Relaxed structures: VBrCl

Hydrostatic pressure was applied to VBrCl. The atoms and the lattice relaxed at each pressure.

VBrCl (Cm), at 0.5 GPa, spin-polarized, relaxed in PBE+D3(BJ):
{"group": "Cm", "cell": {"a": 6.015, "b": 3.664, "c": 5.935, "beta": 91.88}, "sites": [["Br", "2a", 0.3334, 0, 0.2516], ["Cl", "2a", 0.0006, 0, 0.7592], ["V", "2a", 0.166, 0.5, 0.9892]]}

VBrCl (Cm), at 1 GPa, spin-polarized, relaxed in PBE+D3(BJ):
{"group": "Cm", "cell": {"a": 5.986, "b": 3.654, "c": 5.878, "beta": 91.96}, "sites": [["Br", "2a", 0.3334, 0, 0.2543], ["Cl", "2a", 0.0006, 0, 0.7566], ["V", "2a", 0.166, 0.5, 0.9892]]}

VBrCl (Cm), at 1.5 GPa, spin-polarized, relaxed in PBE+D3(BJ):
{"group": "Cm", "cell": {"a": 5.958, "b": 3.644, "c": 5.832, "beta": 92.03}, "sites": [["Br", "2a", 0.3334, 0, 0.2565], ["Cl", "2a", 0.0006, 0, 0.7544], ["V", "2a", 0.1659, 0.5, 0.9891]]}

VBrCl (Cm), at 2 GPa, spin-polarized, relaxed in PBE+D3(BJ):
{"group": "Cm", "cell": {"a": 5.931, "b": 3.634, "c": 5.792, "beta": 92.1}, "sites": [["Br", "2a", 0.3335, 0, 0.2585], ["Cl", "2a", 0.0006, 0, 0.7525], ["V", "2a", 0.1659, 0.5, 0.9891]]}
